Relaxed structures: SrAl2GeO6

In SrAl2GeO6 at 2 GPa, every Ge atom was replaced by Hf or Ta. Each began in the structure of SrAl2GeO6, and the atoms and the lattice relaxed at 2 GPa within its symmetry.

SrAl2HfO6 (P4/mmm), at 2 GPa, relaxed in PBEsol (Quantum ESPRESSO):
{"group": "P4/mmm", "cell": {"a": 3.661, "c": 7.337}, "sites": [["Al", "2h", 0.5, 0.5, 0.2466], ["Hf", "1a", 0, 0, 0], ["O", "1c", 0.5, 0.5, 0], ["O", "1d", 0.5, 0.5, 0.5], ["O", "4i", 0, 0.5, 0.2168], ["Sr", "1b", 0, 0, 0.5]]}

SrAl2TaO6 (P4/mmm), at 2 GPa, relaxed in PBEsol (Quantum ESPRESSO):
{"group": "P4/mmm", "cell": {"a": 3.67, "c": 7.238}, "sites": [["Al", "2h", 0.5, 0.5, 0.2452], ["O", "1c", 0.5, 0.5, 0], ["O", "1d", 0.5, 0.5, 0.5], ["O", "4i", 0, 0.5, 0.2137], ["Sr", "1b", 0, 0, 0.5], ["Ta", "1a", 0, 0, 0]]}
